Trigonal NbCrRu2N4 from first principles

This crystal was built from WMoRu2N4 (P3m1; itself made from MoN by substitution) by replacing Mo by Cr, then replacing W by Nb.

Method
The geometry is from PBEsol (VASP, 520 eV cutoff) under symmetry constraints.

Computing times, on virtual CPUs of a shared Intel Xeon server
Method | k-points | One run
PBEsol (VASP) | 14×14×3 | 3 min on 2 CPUs
One run is the wall time to compute the 8-atom cell from scratch, at fixed geometry with those k-points, plus any analysis of its bands, orbitals and charges, which differs between methods.

A machine-learned potential finds that this structure, once disturbed, distorts and gains at least 103 meV per atom. The density of states is a broadened average over interpolated bands, and can be 20% or more from the value at the Fermi level itself. Bulk NbCrRu2N4 was computed with parallel spins. At its relaxed geometry under PBEsol, one antiparallel start ends within 15 meV per magnetic atom, so the true order is left open.

Structure
The crystal is trigonal, P3m1 (No. 156), with a = 2.885 Å, c = 10.783 Å. Its sites are N 1b (1/3, 2/3, 0.3820), 1c (2/3, 1/3, 0.5934), 1c (2/3, 1/3, 0.8841), 1b (1/3, 2/3, 0.1347); Cr 1a (0, 0, 0.5094); Ru 1a (0, 0, 0.7477), 1a (0, 0, 0.9938); Nb 1a (0, 0, 0.2549).

Properties
Property | PBEsol
Formation energy (eV/atom) | −0.198
Spin moment per atom (μB) | 0.18
Volume per atom (Å³) | 9.72
Density of states at E_F (states/eV per atom) | 0.82

It has no band gap in PBEsol, and the states at the Fermi level are mainly Ru d and Cr d. The machine-learned potential SevenNet-l3i5 has no result, as it relaxes the crystal to another structure.